Relaxed structures: GaAlP2

In GaAlP2, one P atom in 14 (next to 1 Al and 3 Ga) was replaced by C, Ge or Te. All runs used one cell of 28 atoms, in which the atoms and the lattice relaxed.

C substituting for P (next to 1 Al and 3 Ga) in GaAlP2 (R3m), 1 in 14, relaxed in PBEsol (VASP):
{"group": "R3", "cell": {"a": 10.062, "c": 18.758}, "sites": [["Al", "3a", 0, 0, 0.0179], ["Al", "9b", 0.0473, 0.2402, 0.6654], ["Al", "9b", 0.1417, 0.7122, 0.0008], ["C", "3a", 0, 0, 0.1242], ["Ga", "3a", 0, 0, 0.5001], ["Ga", "9b", 0.0402, 0.2045, 0.1615], ["Ga", "9b", 0.147, 0.7176, 0.5013], ["P", "3a", 0, 0, 0.6245], ["P", "9b", 0.0456, 0.2346, 0.2878], ["P", "9b", 0.0522, 0.2451, 0.7912], ["P", "9b", 0.1419, 0.7195, 0.1263], ["P", "9b", 0.1478, 0.7121, 0.6268]]}

Ge substituting for P (next to 1 Al and 3 Ga) in GaAlP2 (R3m), 1 in 14, relaxed in PBEsol (VASP):
{"group": "R3", "cell": {"a": 10.215, "c": 19.06}, "sites": [["Al", "3a", 0, 0, 0.0045], ["Al", "9b", 0.0488, 0.8102, 0.6668], ["Al", "9b", 0.1438, 0.4281, 0.9991], ["Ga", "3a", 0, 0, 0.4993], ["Ga", "9b", 0.0465, 0.8071, 0.167], ["Ga", "9b", 0.1409, 0.4261, 0.4977], ["Ge", "3a", 0, 0, 0.8774], ["P", "3a", 0, 0, 0.3749], ["P", "9b", 0.0479, 0.808, 0.0436], ["P", "9b", 0.0483, 0.8111, 0.5421], ["P", "9b", 0.1418, 0.4264, 0.3739], ["P", "9b", 0.1426, 0.4296, 0.8744]]}

Te substituting for P (next to 1 Al and 3 Ga) in GaAlP2 (R3m), 1 in 14, relaxed in PBEsol (VASP):
{"group": "R3", "cell": {"a": 10.263, "c": 19.126}, "sites": [["Al", "3a", 0, 0, 0.0134], ["Al", "9b", 0.0493, 0.8102, 0.6671], ["Al", "9b", 0.1444, 0.4304, 0.9989], ["Ga", "3a", 0, 0, 0.4999], ["Ga", "9b", 0.0444, 0.8062, 0.1667], ["Ga", "9b", 0.1205, 0.3995, 0.4949], ["P", "3a", 0, 0, 0.3754], ["P", "9b", 0.0435, 0.8095, 0.5432], ["P", "9b", 0.0492, 0.8071, 0.0431], ["P", "9b", 0.1424, 0.4265, 0.373], ["P", "9b", 0.1442, 0.4339, 0.875], ["Te", "3a", 0, 0, 0.8753]]}
